Relaxed structures: Ga6P3SbAs2

In Ga6P3SbAs2, every Ga atom was replaced by Al or In. Each began in the structure of Ga6P3SbAs2, and the atoms and the lattice relaxed within its symmetry.

Ga6P3SbAs2 (Cm), relaxed in r2SCAN:
{"group": "Cm", "cell": {"a": 14.809, "b": 3.971, "c": 9.497, "beta": 105.93}, "sites": [["As", "2a", 0.0173, 0, 0.6483], ["As", "2a", 0.0716, 0, 0.2673], ["Ga", "2a", 0.0632, 0.5, 0.1147], ["Ga", "2a", 0.1173, 0.5, 0.7253], ["Ga", "2a", 0.2241, 0, 0.4505], ["Ga", "2a", 0.2692, 0, 0.0675], ["Ga", "2a", 0.3858, 0.5, 0.758], ["Ga", "2a", 0.4406, 0.5, 0.3827], ["P", "2a", 0.1798, 0.5, 0.9888], ["P", "2a", 0.2354, 0.5, 0.5938], ["P", "2a", 0.3446, 0, 0.3241], ["Sb", "2a", 0.3991, 0, 0.9311]]}

Ga6P3SbAs2 (Cm), relaxed in r2SCAN+D3(BJ)-ATM:
{"group": "Cm", "cell": {"a": 14.755, "b": 3.956, "c": 9.461, "beta": 105.94}, "sites": [["As", "2a", 0.0174, 0, 0.6482], ["As", "2a", 0.0715, 0, 0.2673], ["Ga", "2a", 0.0632, 0.5, 0.1147], ["Ga", "2a", 0.1174, 0.5, 0.7254], ["Ga", "2a", 0.2241, 0, 0.4506], ["Ga", "2a", 0.2691, 0, 0.0676], ["Ga", "2a", 0.386, 0.5, 0.7579], ["Ga", "2a", 0.4405, 0.5, 0.3826], ["P", "2a", 0.1798, 0.5, 0.9887], ["P", "2a", 0.2354, 0.5, 0.5938], ["P", "2a", 0.3446, 0, 0.3242], ["Sb", "2a", 0.399, 0, 0.9312]]}

Al6P3SbAs2 (Cm), relaxed in r2SCAN:
{"group": "Cm", "cell": {"a": 14.847, "b": 3.991, "c": 9.534, "beta": 105.8}, "sites": [["Al", "2a", 0.0635, 0.5, 0.1158], ["Al", "2a", 0.1169, 0.5, 0.7249], ["Al", "2a", 0.2243, 0, 0.4503], ["Al", "2a", 0.268, 0, 0.0682], ["Al", "2a", 0.386, 0.5, 0.757], ["Al", "2a", 0.4409, 0.5, 0.3832], ["As", "2a", 0.0179, 0, 0.6476], ["As", "2a", 0.0719, 0, 0.2679], ["P", "2a", 0.1796, 0.5, 0.988], ["P", "2a", 0.2349, 0.5, 0.5929], ["P", "2a", 0.3452, 0, 0.3244], ["Sb", "2a", 0.3988, 0, 0.9318]]}

Al6P3SbAs2 (Cm), relaxed in PBEsol:
{"group": "Cm", "cell": {"a": 14.812, "b": 3.985, "c": 9.513, "beta": 105.77}, "sites": [["Al", "2a", 0.0634, 0.5, 0.1151], ["Al", "2a", 0.1173, 0.5, 0.7251], ["Al", "2a", 0.2243, 0, 0.4508], ["Al", "2a", 0.2676, 0, 0.0692], ["Al", "2a", 0.3861, 0.5, 0.7569], ["Al", "2a", 0.4407, 0.5, 0.3826], ["As", "2a", 0.0183, 0, 0.6473], ["As", "2a", 0.072, 0, 0.2676], ["P", "2a", 0.1798, 0.5, 0.9876], ["P", "2a", 0.2349, 0.5, 0.5929], ["P", "2a", 0.3453, 0, 0.325], ["Sb", "2a", 0.3983, 0, 0.932]]}

Al6P3SbAs2 (Cm), relaxed in r2SCAN+D3(BJ)-ATM:
{"group": "Cm", "cell": {"a": 14.794, "b": 3.976, "c": 9.5, "beta": 105.81}, "sites": [["Al", "2a", 0.0635, 0.5, 0.1158], ["Al", "2a", 0.117, 0.5, 0.7249], ["Al", "2a", 0.2243, 0, 0.4504], ["Al", "2a", 0.268, 0, 0.0684], ["Al", "2a", 0.3861, 0.5, 0.7568], ["Al", "2a", 0.4409, 0.5, 0.3831], ["As", "2a", 0.018, 0, 0.6475], ["As", "2a", 0.0719, 0, 0.268], ["P", "2a", 0.1795, 0.5, 0.9879], ["P", "2a", 0.2349, 0.5, 0.5929], ["P", "2a", 0.3453, 0, 0.3246], ["Sb", "2a", 0.3987, 0, 0.9319]]}

Al6P3SbAs2 (Cm), relaxed in HSE06:
{"group": "Cm", "cell": {"a": 14.835, "b": 3.99, "c": 9.529, "beta": 105.74}, "sites": [["Al", "2a", 0.0635, 0.5, 0.1154], ["Al", "2a", 0.117, 0.5, 0.7251], ["Al", "2a", 0.2243, 0, 0.4506], ["Al", "2a", 0.268, 0, 0.0685], ["Al", "2a", 0.3859, 0.5, 0.7572], ["Al", "2a", 0.4407, 0.5, 0.3829], ["As", "2a", 0.0179, 0, 0.6475], ["As", "2a", 0.072, 0, 0.2677], ["P", "2a", 0.1798, 0.5, 0.9879], ["P", "2a", 0.235, 0.5, 0.593], ["P", "2a", 0.3452, 0, 0.3244], ["Sb", "2a", 0.3988, 0, 0.9318]]}

In6P3SbAs2 (Cm), relaxed in r2SCAN:
{"group": "Cm", "cell": {"a": 15.949, "b": 4.29, "c": 10.241, "beta": 105.76}, "sites": [["As", "2a", 0.0178, 0, 0.6476], ["As", "2a", 0.0715, 0, 0.2672], ["In", "2a", 0.0621, 0.5, 0.1144], ["In", "2a", 0.1169, 0.5, 0.7254], ["In", "2a", 0.2238, 0, 0.4505], ["In", "2a", 0.2692, 0, 0.0676], ["In", "2a", 0.3869, 0.5, 0.7592], ["In", "2a", 0.4408, 0.5, 0.3826], ["P", "2a", 0.1798, 0.5, 0.9881], ["P", "2a", 0.2353, 0.5, 0.5937], ["P", "2a", 0.3451, 0, 0.3245], ["Sb", "2a", 0.3988, 0, 0.9313]]}

In6P3SbAs2 (Cm), relaxed in PBEsol:
{"group": "Cm", "cell": {"a": 15.875, "b": 4.269, "c": 10.196, "beta": 105.74}, "sites": [["As", "2a", 0.0179, 0, 0.6473], ["As", "2a", 0.0715, 0, 0.2669], ["In", "2a", 0.0622, 0.5, 0.1138], ["In", "2a", 0.1172, 0.5, 0.7256], ["In", "2a", 0.2238, 0, 0.4507], ["In", "2a", 0.269, 0, 0.0683], ["In", "2a", 0.3869, 0.5, 0.7589], ["In", "2a", 0.4405, 0.5, 0.3821], ["P", "2a", 0.1801, 0.5, 0.9878], ["P", "2a", 0.2353, 0.5, 0.5939], ["P", "2a", 0.345, 0, 0.3248], ["Sb", "2a", 0.3986, 0, 0.9316]]}

In6P3SbAs2 (Cm), relaxed in r2SCAN+D3(BJ)-ATM:
{"group": "Cm", "cell": {"a": 15.888, "b": 4.273, "c": 10.201, "beta": 105.77}, "sites": [["As", "2a", 0.0179, 0, 0.6475], ["As", "2a", 0.0715, 0, 0.2672], ["In", "2a", 0.062, 0.5, 0.1143], ["In", "2a", 0.1171, 0.5, 0.7254], ["In", "2a", 0.2238, 0, 0.4505], ["In", "2a", 0.2691, 0, 0.0677], ["In", "2a", 0.387, 0.5, 0.759], ["In", "2a", 0.4408, 0.5, 0.3825], ["P", "2a", 0.1798, 0.5, 0.9881], ["P", "2a", 0.2353, 0.5, 0.5937], ["P", "2a", 0.3451, 0, 0.3247], ["Sb", "2a", 0.3986, 0, 0.9313]]}

In6P3SbAs2 (Cm), relaxed in HSE06:
{"group": "Cm", "cell": {"a": 15.931, "b": 4.287, "c": 10.233, "beta": 105.68}, "sites": [["As", "2a", 0.0176, 0, 0.6476], ["As", "2a", 0.0716, 0, 0.2671], ["In", "2a", 0.0622, 0.5, 0.1143], ["In", "2a", 0.1168, 0.5, 0.7254], ["In", "2a", 0.2238, 0, 0.4505], ["In", "2a", 0.2692, 0, 0.0675], ["In", "2a", 0.3866, 0.5, 0.7596], ["In", "2a", 0.4407, 0.5, 0.3826], ["P", "2a", 0.18, 0.5, 0.9879], ["P", "2a", 0.2353, 0.5, 0.5939], ["P", "2a", 0.3451, 0, 0.3242], ["Sb", "2a", 0.399, 0, 0.9315]]}

Al6P3SbAs2 (Cm), held on the lattice of Ga6P3SbAs2, relaxed in r2SCAN:
{"group": "Cm", "cell": {"a": 14.81, "b": 3.971, "c": 9.497, "beta": 105.93}, "sites": [["Al", "2a", 0.0635, 0.5, 0.1157], ["Al", "2a", 0.1171, 0.5, 0.7248], ["Al", "2a", 0.2243, 0, 0.4503], ["Al", "2a", 0.268, 0, 0.0683], ["Al", "2a", 0.3862, 0.5, 0.7567], ["Al", "2a", 0.441, 0.5, 0.383], ["As", "2a", 0.018, 0, 0.6476], ["As", "2a", 0.0718, 0, 0.268], ["P", "2a", 0.1795, 0.5, 0.9879], ["P", "2a", 0.2349, 0.5, 0.593], ["P", "2a", 0.3452, 0, 0.3247], ["Sb", "2a", 0.3986, 0, 0.932]]}

Al6P3SbAs2 (Cm), held on the lattice of Ga6P3SbAs2, relaxed in PBEsol:
{"group": "Cm", "cell": {"a": 14.767, "b": 3.962, "c": 9.471, "beta": 105.91}, "sites": [["Al", "2a", 0.0634, 0.5, 0.1149], ["Al", "2a", 0.1175, 0.5, 0.725], ["Al", "2a", 0.2243, 0, 0.4508], ["Al", "2a", 0.2675, 0, 0.0694], ["Al", "2a", 0.3864, 0.5, 0.7566], ["Al", "2a", 0.4408, 0.5, 0.3823], ["As", "2a", 0.0184, 0, 0.6472], ["As", "2a", 0.0719, 0, 0.2676], ["P", "2a", 0.1796, 0.5, 0.9876], ["P", "2a", 0.2349, 0.5, 0.593], ["P", "2a", 0.3453, 0, 0.3253], ["Sb", "2a", 0.398, 0, 0.9322]]}

Al6P3SbAs2 (Cm), held on the lattice of Ga6P3SbAs2, relaxed in r2SCAN+D3(BJ)-ATM:
{"group": "Cm", "cell": {"a": 14.754, "b": 3.956, "c": 9.461, "beta": 105.94}, "sites": [["Al", "2a", 0.0635, 0.5, 0.1157], ["Al", "2a", 0.1171, 0.5, 0.7249], ["Al", "2a", 0.2243, 0, 0.4504], ["Al", "2a", 0.2679, 0, 0.0685], ["Al", "2a", 0.3863, 0.5, 0.7566], ["Al", "2a", 0.4409, 0.5, 0.3829], ["As", "2a", 0.0181, 0, 0.6475], ["As", "2a", 0.0718, 0, 0.268], ["P", "2a", 0.1794, 0.5, 0.9878], ["P", "2a", 0.2348, 0.5, 0.5929], ["P", "2a", 0.3452, 0, 0.3248], ["Sb", "2a", 0.3985, 0, 0.9321]]}

Al6P3SbAs2 (Cm), held on the lattice of Ga6P3SbAs2, relaxed in HSE06:
{"group": "Cm", "cell": {"a": 14.836, "b": 3.981, "c": 9.518, "beta": 105.86}, "sites": [["Al", "2a", 0.0635, 0.5, 0.1153], ["Al", "2a", 0.1171, 0.5, 0.725], ["Al", "2a", 0.2243, 0, 0.4506], ["Al", "2a", 0.268, 0, 0.0685], ["Al", "2a", 0.386, 0.5, 0.7571], ["Al", "2a", 0.4407, 0.5, 0.3828], ["As", "2a", 0.0179, 0, 0.6475], ["As", "2a", 0.0719, 0, 0.2678], ["P", "2a", 0.1797, 0.5, 0.9878], ["P", "2a", 0.235, 0.5, 0.5931], ["P", "2a", 0.3451, 0, 0.3245], ["Sb", "2a", 0.3987, 0, 0.932]]}
